Rb4I3F (Pm-3m)

Rb4I3F was modelled from RbI (Fm-3m) by replacing 25% of the I by F in an ordered pattern.

PBEsol: plane-wave DFT (Quantum ESPRESSO), gave the structure
HSE06@PBE: hybrid DFT (GPAW), at the PBEsol geometry
PET-OMAD-S: machine-learned potential, relaxed for itself

Computing times, on virtual CPUs of a shared Intel Xeon server
Method | k-points | One run
PBEsol (Quantum ESPRESSO) | 4×4×4 | not given
r2SCAN+D3(BJ) (GPAW) | 4×4×4 | 6.7 min on 2 CPUs
HSE06@PBE (GPAW) | 2×2×2 | 78 s on 2 CPUs
PET-OMAD-S | n/a | under 1 s on 1 CPU
One run is the wall time to compute the 8-atom cell from scratch, at fixed geometry with those k-points, plus any analysis of its bands, orbitals and charges, which differs between methods.

A machine-learned potential finds that this structure, once disturbed, distorts and gains at least 82 meV per atom. Spin-orbit coupling is left out of the properties listed below, though the crystal holds I. The formation energy's elemental references include the I2 molecule.

The crystal is cubic (Pm-3m). Its primitive cell in JSON:
{"lattice_angstrom": [[-7.0895, 0.0, 0.0], [0.0, 0.0, 7.0895], [0.0, 7.0895, 0.0]], "species": ["Rb", "Rb", "Rb", "Rb", "F", "I", "I", "I"], "fractional": [[0.0, 0.0, 0.0], [0.0, 0.5, 0.5], [0.5, 0.0, 0.5], [0.5, 0.5, 0.0], [0.5, 0.5, 0.5], [0.5, 0.0, 0.0], [0.0, 0.5, 0.0], [0.0, 0.0, 0.5]]}

Property | Method and value
Band gap (eV) | PBEsol gives 3.52, HSE06@PBE gives 5.06
Formation energy (eV/atom) | PBEsol gives −1.764
Volume per atom (Å³) | PBEsol gives 44.54, PET-OMAD-S gives 44.24
Bulk modulus (GPa) | PBEsol gives 12, PET-OMAD-S gives 12
Harmonic-mean electron mass (m_e) | PBEsol gives 0.368
Long-wavelength refractive index | PBEsol gives 1.62

In PBEsol the gap is direct in this ordered cell; the valence edge is mainly F p.

At 0 K, PBEsol finds it unstable, with imaginary vibration at the zone centre (down to 98i cm⁻¹).